Relaxed structures: Ta4WC2N3

One point defect at a time was put into Ta4WC2N3: N-on-C antisite (next to 6 Ta); Ta vacancy (site 2 of 4); W vacancy. The perfect cell has 40 atoms. Its lattice was held, and the atoms relaxed.

Ta4WC2N3 (P3m1), relaxed in r2SCAN+SOC:
{"group": "P3m1", "cell": {"a": 2.953, "c": 14.355}, "sites": [["C", "1c", "2/3", "1/3", 0.1995], ["C", "1c", "2/3", "1/3", 0.6064], ["N", "1c", "2/3", "1/3", 0.4012], ["N", "1c", "2/3", "1/3", 0.7975], ["N", "1c", "2/3", "1/3", 0.9962], ["Ta", "1a", 0, 0, 0.101], ["Ta", "1a", 0, 0, 0.2985], ["Ta", "1a", 0, 0, 0.501], ["Ta", "1a", 0, 0, 0.8991], ["W", "1a", 0, 0, 0.6995]]}

A neutral N-on-C antisite (next to 6 Ta) in Ta4WC2N3 (P3m1), 40-atom cell, relaxed in r2SCAN:
{"group": "P3m1", "cell": {"a": 5.905, "c": 14.367}, "sites": [["C", "1a", 0, 0, 0.6066], ["C", "3d", 0.0004, 0.5002, 0.1995], ["C", "3d", 0.5, 0, 0.6066], ["N", "1a", 0, 0, 0.1995], ["N", "1a", 0, 0, 0.4006], ["N", "1a", 0, 0, 0.7974], ["N", "1a", 0, 0, 0.9966], ["N", "3d", 0.0016, 0.5008, 0.9966], ["N", "3d", 0.0018, 0.5009, 0.4008], ["N", "3d", 0.5, 0, 0.7975], ["Ta", "1c", "2/3", "1/3", 0.101], ["Ta", "1c", "2/3", "1/3", 0.2986], ["Ta", "1c", "2/3", "1/3", 0.501], ["Ta", "1c", "2/3", "1/3", 0.8992], ["Ta", "3d", 0.1667, 0.3333, 0.8991], ["Ta", "3d", 0.1667, 0.3333, 0.501], ["Ta", "3d", 0.1672, 0.3343, 0.1006], ["Ta", "3d", 0.1673, 0.3346, 0.299], ["W", "1c", "2/3", "1/3", 0.6995], ["W", "3d", 0.1667, 0.3333, 0.6995]]}

A neutral N-on-C antisite (next to 6 Ta) in Ta4WC2N3 (P3m1), 40-atom cell, relaxed in PBEsol:
{"group": "P3m1", "cell": {"a": 5.877, "c": 14.304}, "sites": [["C", "1a", 0, 0, 0.6062], ["C", "3d", 0.0003, 0.5001, 0.1995], ["C", "3d", 0.5, 0.0001, 0.6061], ["N", "1a", 0, 0, 0.1995], ["N", "1a", 0, 0, 0.4007], ["N", "1a", 0, 0, 0.7975], ["N", "1a", 0, 0, 0.9968], ["N", "3d", 0.0016, 0.5008, 0.9969], ["N", "3d", 0.0018, 0.5009, 0.4007], ["N", "3d", 0.5, 0.0001, 0.7975], ["Ta", "1c", "2/3", "1/3", 0.1007], ["Ta", "1c", "2/3", "1/3", 0.2989], ["Ta", "1c", "2/3", "1/3", 0.5009], ["Ta", "1c", "2/3", "1/3", 0.8991], ["Ta", "3d", 0.1667, 0.3333, 0.899], ["Ta", "3d", 0.1667, 0.3333, 0.501], ["Ta", "3d", 0.167, 0.3341, 0.1004], ["Ta", "3d", 0.1671, 0.3342, 0.2992], ["W", "1c", "2/3", "1/3", 0.6997], ["W", "3d", 0.1667, 0.3333, 0.6998]]}

A neutral N-on-C antisite (next to 6 Ta) in Ta4WC2N3 (P3m1), 40-atom cell, relaxed in r2SCAN+SOC:
{"group": "P3m1", "cell": {"a": 5.905, "c": 14.355}, "sites": [["C", "1a", 0, 0, 0.6064], ["C", "3d", 0.0003, 0.5001, 0.1995], ["C", "3d", 0.5, 0, 0.6063], ["N", "1a", 0, 0, 0.1995], ["N", "1a", 0, 0, 0.4005], ["N", "1a", 0, 0, 0.7976], ["N", "1a", 0, 0, 0.9967], ["N", "3d", 0.0016, 0.5008, 0.9966], ["N", "3d", 0.0018, 0.5009, 0.4007], ["N", "3d", 0.5, 0, 0.7976], ["Ta", "1c", "2/3", "1/3", 0.101], ["Ta", "1c", "2/3", "1/3", 0.2986], ["Ta", "1c", "2/3", "1/3", 0.501], ["Ta", "1c", "2/3", "1/3", 0.8992], ["Ta", "3d", 0.1667, 0.3333, 0.8991], ["Ta", "3d", 0.1667, 0.3333, 0.501], ["Ta", "3d", 0.1672, 0.3343, 0.1006], ["Ta", "3d", 0.1673, 0.3346, 0.299], ["W", "1c", "2/3", "1/3", 0.6995], ["W", "3d", 0.1667, 0.3333, 0.6995]]}

A neutral Ta vacancy (site 2 of 4) in Ta4WC2N3 (P3m1), 40-atom cell, relaxed in r2SCAN:
{"group": "P3m1", "cell": {"a": 5.905, "c": 14.367}, "sites": [["C", "1a", 0, 0, 0.2036], ["C", "1a", 0, 0, 0.607], ["C", "3d", 0.0228, 0.5114, 0.1974], ["C", "3d", 0.5007, 0.0014, 0.605], ["N", "1a", 0, 0, 0.3982], ["N", "1a", 0, 0, 0.7974], ["N", "1a", 0, 0, 0.9949], ["N", "3d", 0.0199, 0.51, 0.4028], ["N", "3d", 0.5004, 0.0008, 0.9982], ["N", "3d", 0.5006, 0.0012, 0.7972], ["Ta", "1c", "2/3", "1/3", 0.1117], ["Ta", "1c", "2/3", "1/3", 0.4917], ["Ta", "1c", "2/3", "1/3", 0.9012], ["Ta", "3d", 0.1648, 0.3297, 0.1019], ["Ta", "3d", 0.1666, 0.3331, 0.4999], ["Ta", "3d", 0.1667, 0.3335, 0.8994], ["Ta", "3d", 0.1745, 0.349, 0.2986], ["W", "1c", "2/3", "1/3", 0.6979], ["W", "3d", 0.1667, 0.3334, 0.6989]]}

A neutral Ta vacancy (site 2 of 4) in Ta4WC2N3 (P3m1), 40-atom cell, relaxed in PBEsol:
{"group": "P3m1", "cell": {"a": 5.877, "c": 14.304}, "sites": [["C", "1a", 0, 0, 0.203], ["C", "1a", 0, 0, 0.6068], ["C", "3d", 0.0228, 0.5114, 0.1976], ["C", "3d", 0.5008, 0.0016, 0.6047], ["N", "1a", 0, 0, 0.3985], ["N", "1a", 0, 0, 0.7974], ["N", "1a", 0, 0, 0.9949], ["N", "3d", 0.0199, 0.51, 0.4031], ["N", "3d", 0.5006, 0.0013, 0.7972], ["N", "3d", 0.5007, 0.0014, 0.9982], ["Ta", "1c", "2/3", "1/3", 0.1109], ["Ta", "1c", "2/3", "1/3", 0.4918], ["Ta", "1c", "2/3", "1/3", 0.9011], ["Ta", "3d", 0.1652, 0.3304, 0.1015], ["Ta", "3d", 0.1666, 0.3333, 0.4999], ["Ta", "3d", 0.1667, 0.3334, 0.8994], ["Ta", "3d", 0.1737, 0.3474, 0.2988], ["W", "1c", "2/3", "1/3", 0.6982], ["W", "3d", 0.1667, 0.3335, 0.6992]]}

A neutral Ta vacancy (site 2 of 4) in Ta4WC2N3 (P3m1), 40-atom cell, relaxed in r2SCAN+SOC:
{"group": "P3m1", "cell": {"a": 5.905, "c": 14.355}, "sites": [["C", "1a", 0, 0, 0.2036], ["C", "1a", 0, 0, 0.6068], ["C", "3d", 0.0227, 0.5113, 0.1974], ["C", "3d", 0.5007, 0.0014, 0.6049], ["N", "1a", 0, 0, 0.3981], ["N", "1a", 0, 0, 0.7975], ["N", "1a", 0, 0, 0.995], ["N", "3d", 0.0199, 0.51, 0.4028], ["N", "3d", 0.5004, 0.0009, 0.9982], ["N", "3d", 0.5006, 0.0012, 0.7973], ["Ta", "1c", "2/3", "1/3", 0.1118], ["Ta", "1c", "2/3", "1/3", 0.4917], ["Ta", "1c", "2/3", "1/3", 0.9012], ["Ta", "3d", 0.1649, 0.3297, 0.1019], ["Ta", "3d", 0.1665, 0.3331, 0.4999], ["Ta", "3d", 0.1668, 0.3335, 0.8995], ["Ta", "3d", 0.1744, 0.3489, 0.2986], ["W", "1c", "2/3", "1/3", 0.6979], ["W", "3d", 0.1667, 0.3335, 0.6989]]}

A neutral W vacancy in Ta4WC2N3 (P3m1), 40-atom cell, relaxed in r2SCAN:
{"group": "P3m1", "cell": {"a": 5.905, "c": 14.367}, "sites": [["C", "1a", 0, 0, 0.1996], ["C", "1a", 0, 0, 0.6086], ["C", "3d", 0.0233, 0.5116, 0.6034], ["C", "3d", 0.5008, 0.0015, 0.1995], ["N", "1a", 0, 0, 0.3998], ["N", "1a", 0, 0, 0.7949], ["N", "1a", 0, 0, 0.9965], ["N", "3d", 0.019, 0.5095, 0.8013], ["N", "3d", 0.5006, 0.0012, 0.4042], ["N", "3d", 0.5006, 0.0013, 0.9944], ["Ta", "1c", "2/3", "1/3", 0.0991], ["Ta", "1c", "2/3", "1/3", 0.3007], ["Ta", "1c", "2/3", "1/3", 0.5127], ["Ta", "1c", "2/3", "1/3", 0.8878], ["Ta", "3d", 0.1664, 0.3329, 0.1002], ["Ta", "3d", 0.1665, 0.333, 0.299], ["Ta", "3d", 0.1666, 0.3332, 0.5025], ["Ta", "3d", 0.1681, 0.3363, 0.8977], ["W", "3d", 0.1725, 0.345, 0.6981]]}

A neutral W vacancy in Ta4WC2N3 (P3m1), 40-atom cell, relaxed in PBEsol:
{"group": "P3m1", "cell": {"a": 5.877, "c": 14.304}, "sites": [["C", "1a", 0, 0, 0.1997], ["C", "1a", 0, 0, 0.6081], ["C", "3d", 0.0235, 0.5117, 0.6033], ["C", "3d", 0.5008, 0.0015, 0.1995], ["N", "1a", 0, 0, 0.3997], ["N", "1a", 0, 0, 0.7955], ["N", "1a", 0, 0, 0.9968], ["N", "3d", 0.0189, 0.5094, 0.8012], ["N", "3d", 0.5008, 0.0015, 0.9946], ["N", "3d", 0.5008, 0.0016, 0.404], ["Ta", "1c", "2/3", "1/3", 0.0987], ["Ta", "1c", "2/3", "1/3", 0.3009], ["Ta", "1c", "2/3", "1/3", 0.5119], ["Ta", "1c", "2/3", "1/3", 0.8881], ["Ta", "3d", 0.1665, 0.3329, 0.5024], ["Ta", "3d", 0.1665, 0.3329, 0.0999], ["Ta", "3d", 0.1666, 0.3331, 0.2993], ["Ta", "3d", 0.168, 0.336, 0.8977], ["W", "3d", 0.1717, 0.3435, 0.6985]]}

A neutral W vacancy in Ta4WC2N3 (P3m1), 40-atom cell, relaxed in r2SCAN+SOC:
{"group": "P3m1", "cell": {"a": 5.905, "c": 14.355}, "sites": [["C", "1a", 0, 0, 0.1997], ["C", "1a", 0, 0, 0.6085], ["C", "3d", 0.0229, 0.5115, 0.6033], ["C", "3d", 0.5008, 0.0015, 0.1995], ["N", "1a", 0, 0, 0.3997], ["N", "1a", 0, 0, 0.7948], ["N", "1a", 0, 0, 0.9966], ["N", "3d", 0.0189, 0.5094, 0.8013], ["N", "3d", 0.5007, 0.0013, 0.9944], ["N", "3d", 0.5007, 0.0014, 0.4041], ["Ta", "1c", "2/3", "1/3", 0.0991], ["Ta", "1c", "2/3", "1/3", 0.3007], ["Ta", "1c", "2/3", "1/3", 0.5128], ["Ta", "1c", "2/3", "1/3", 0.8878], ["Ta", "3d", 0.1665, 0.3329, 0.1002], ["Ta", "3d", 0.1665, 0.3331, 0.299], ["Ta", "3d", 0.1666, 0.3333, 0.5025], ["Ta", "3d", 0.1682, 0.3363, 0.8977], ["W", "3d", 0.1725, 0.3451, 0.698]]}
